Orthorhombic RbFeHfF7 from first principles

The starting structure is that of RbMnZrF7 (Cmcm), with Mn replaced by Fe, and Zr replaced by Hf.

Method
VASP relaxed the atoms and the lattice in PBE+U, with PBE PAW potentials (F, Fe_pv, Rb_sv, Hf_pv), a 520 eV cutoff, Gaussian smearing of 0.05 eV, U = 5.3 eV on Fe d and 4×4×3 k-points along the computed cell's own vectors. r2SCAN was run once at that geometry, with no U, from the same starting spins. The spins are collinear and spin–orbit coupling is left out, so no moment has an orbital part. An atom's moment is the part within a sphere round it, so the atoms' moments needn't add up to the cell's. In a test, such moments on V to Ni lay typically 0.2 to 0.4 μB from measured ordered moments. In a test, a search of spin orders like the one below ended with antiparallel spins for three in four known antiferromagnets, and with parallel ones for seven in eight ferromagnets.

Computing times, on virtual CPUs of a shared Intel Xeon server
Method | k-points | Work | Runs | Total CPU time
PBE+U (VASP) | 4×4×3 | 1 cell of 20 atoms, relaxed | 4 | 72 min
r2SCAN (VASP) | 4×4×3 | 1 cell of 20 atoms, fixed geometry | 1 | 60 min
A total includes any relaxation, mostly from another method's geometry, and further runs for band edges, spin states, other properties or references, whose cells and meshes can differ.

The PBE+U formation energy is against the pure elements, each relaxed by the same method but with no U on Fe. It includes the fitted corrections of Wang et al. (2021) that the Materials Project uses: −0.462 eV for each F and −2.256 eV for each Fe. In a test on known compounds, such values lay typically 0.05 eV per atom from measured enthalpies, and over 0.18 in one case of ten. It doesn't show whether the crystal is stable against other compounds.

Results
Net spin moment of the 20-atom cell: PBE+U gives 8.00 μB, r2SCAN gives 8.00 μB
Formation energy: PBE+U gives −3.540 eV/atom
Volume: PBE+U gives 15.32 Å³ per atom

In PBE+U the state given has parallel spins, and a gap at the computed k-points. Its spins started with sizes of 5 μB on Fe. The crystal was first relaxed from a start with parallel spins, and one other pattern of signs was then tried at that geometry. The first state is the one given. The other had antiparallel spins that cancel, and lay within 1 meV per atom of Fe of it, above or below. So small a difference leaves the true order open. The relaxation kept the symmetry of the atoms and their starting spins. Any distortions of under 0.02 Å were then averaged out.

Structure
The crystal is orthorhombic, Cmcm (No. 63), with a = 6.616 Å, b = 11.149 Å, c = 8.307 Å. These and the sites are of the conventional cell, and the computed one has 20 atoms.

Element | Site | Position | Spin moment in PBE+U (μB) | Spin moment in r2SCAN (μB)
F | 8g | 0.3026, 0.1410, 1/4 | 0.01 | 0.02
F | 8g | 0.1862, 0.3435, 1/4 | 0.02 | 0.03
F | 8f | 0, 0.1966, 0.0074 | 0.01 | 0.02
F | 4c | 0, 0.0054, 1/4 | 0.01 | 0.02
Fe | 4c | 0, 0.1919, 3/4 | 3.80 | 3.73
Rb | 4b | 0, 1/2, 0 | 0.00 | 0.00
Hf | 4c | 0, 0.1878, 1/4 | 0.02 | 0.02